Relaxed structures: CoNi2Si6

Films of CoNi2Si6 with (10-10) faces were cut to different thicknesses. Each has the bulk's composition, and bare surfaces. Indices refer to the conventional cell of the ordered crystal (P-3m1). On the cubic axes of the simpler crystal in which Co and Ni aren't told apart, (10-10) is of the type {211}. The in-plane lattice was held at the bulk's, and all atoms relaxed.

The (10-10) surface of CoNi2Si6 (P-3m1), 6.6 Å film, relaxed in PBE (VASP):
18
Lattice="3.8026 0 0 0 9.4144 0 0 0 18.4889" pbc="T T F"
Ni 0 7.851 6.549
Si 0 0.797 6.554
Si 0 5.483 6.639
Si 1.901 2.299 7.434
Si 1.901 6.961 7.508
Co 1.901 4.618 7.613
Si 0 3.92 8.743
Si 0 8.644 8.652
Ni 0 1.565 8.798
Si 1.901 5.494 9.746
Ni 1.901 7.849 9.691
Si 1.901 0.77 9.837
Co 0 4.796 10.876
Si 0 2.453 10.981
Si 0 7.115 11.055
Si 1.901 3.931 11.849
Ni 1.901 1.564 11.94
Si 1.901 8.617 11.935

The (10-10) surface of CoNi2Si6 (P-3m1), 9.9 Å film, relaxed in PBE (VASP):
27
Lattice="3.8026 0 0 0 9.4144 0 0 0 21.7822" pbc="T T F"
Si 0 0.728 6.515
Si 0 5.428 6.625
Ni 0 7.795 6.557
Si 1.901 2.259 7.416
Si 1.901 6.935 7.513
Co 1.901 4.592 7.596
Si 0 8.618 8.64
Si 0 3.886 8.698
Ni 0 1.525 8.752
Si 1.901 5.416 9.733
Ni 1.901 7.821 9.747
Si 1.901 0.783 9.831
Si 0 2.405 10.909
Co 0 4.707 10.891
Si 0 7.009 10.873
Ni 1.901 1.594 12.035
Si 1.901 3.999 12.05
Si 1.901 8.631 11.951
Ni 0 7.89 13.03
Si 0 0.797 13.142
Si 0 5.529 13.084
Co 1.901 4.823 14.186
Si 1.901 2.48 14.27
Si 1.901 7.155 14.366
Ni 0 1.619 15.225
Si 0 3.987 15.157
Si 0 8.686 15.268

The (10-10) surface of CoNi2Si6 (P-3m1), 13.2 Å film, relaxed in PBE (VASP):
36
Lattice="3.8026 0 0 0 9.4144 0 0 0 25.0756" pbc="T T F"
Si 0 0.769 6.523
Si 0 5.483 6.645
Ni 0 7.842 6.568
Si 1.901 2.288 7.397
Si 1.901 6.968 7.507
Co 1.901 4.623 7.603
Si 0 3.887 8.674
Si 0 8.624 8.664
Ni 0 1.535 8.763
Si 1.901 5.423 9.745
Si 1.901 0.773 9.809
Ni 1.901 7.817 9.76
Si 0 2.401 10.911
Co 0 4.705 10.881
Si 0 6.999 10.858
Ni 1.901 1.558 12.02
Si 1.901 3.954 11.99
Si 1.901 8.622 11.952
Si 0 0.792 13.123
Si 0 5.461 13.086
Ni 0 7.857 13.056
Si 1.901 2.415 14.218
Co 1.901 4.709 14.194
Si 1.901 7.013 14.165
Ni 0 1.597 15.316
Si 0 3.992 15.33
Si 0 8.641 15.267
Ni 1.901 7.88 16.313
Si 1.901 0.791 16.412
Si 1.901 5.527 16.401
Co 0 4.792 17.473
Si 0 2.446 17.569
Si 0 7.127 17.679
Si 1.901 3.932 18.43
Ni 1.901 1.573 18.507
Si 1.901 8.646 18.553
